Relaxed structures: ZnC4H4SeS3

Hydrostatic pressure was applied to ZnC4H4SeS3. The atoms and the lattice relaxed at each pressure.

ZnC4H4SeS3 (P1), at 2 GPa, relaxed in PBEsol:
13
Lattice="4.4753 -3.3226 -0.4155 4.595 3.4549 -0.4637 -3.102 -0.0841 6.7463" pbc="T T T"
S 6.267 -1.893 -0.38
C 2.846 1.12 1.294
Se 4.457 1.98 1.482
H 2.592 -0.897 1.789
C 2.539 0.08 2.313
H 1.482 0.205 2.614
H 4.473 0.115 3.256
C 3.41 0.056 3.544
H 3.299 -0.915 4.07
S 1.66 1.924 4.423
C 3.132 1.117 4.556
S -0.372 -2.02 6.254
Zn 1.525 3.27 6.266
